Crystal record: Ir3AlPb2I2 (Imm2)

Ir3AlPb2I2 was built from Pd3AlPb2I2 (Imm2; itself made from Pd5AlI2 by substitution) by replacing Pd by Ir.

Method
The geometry is from rev-vdW-DF2 (VASP, 450 eV cutoff) under symmetry constraints.

Computing times, on virtual CPUs of a shared server
Method | k-points | One run
rev-vdW-DF2 (VASP) | 9×9×9 | 2.4 min on 8 CPUs
r2SCAN+rVV10 (VASP) | 9×9×9 | 6 min on 4 CPUs
One run is the wall time to compute the 8-atom cell from scratch, at fixed geometry with those k-points, plus any analysis of its bands, orbitals and charges, which differs between methods.

A machine-learned potential finds that this structure, once disturbed, distorts and gains at least 108 meV per atom. The density of states is a broadened average over interpolated bands, and can be 20% or more from the value at the Fermi level itself. The formation energy's elemental references include the I2 molecule.

Properties
Property | rev-vdW-DF2
Formation energy (eV/atom) | 0.078
Volume per atom (Å³) | 24.44
Density of states at E_F (states/eV per atom) | 0.50

It has no band gap in rev-vdW-DF2, and the states at the Fermi level are mainly Ir d.

Stability
In rev-vdW-DF2 it is unstable against its elements.

Structure
The crystal is orthorhombic (Imm2). Its primitive cell in extended XYZ format, in Å:
8
Lattice="0 -4.2693 0 -3.9702 0 0 1.9851 -2.1347 -11.5332" pbc="T T T"
Al -1.985 -2.135 -0.591
Ir -1.985 -4.269 -10.219
Ir 0 -2.135 -2.324
Ir -1.985 -4.269 -2.057
I -1.985 -2.135 -6.358
I 0 -4.269 -3.96
Pb 0 -2.135 -8.877
Pb 0 -4.269 -0.214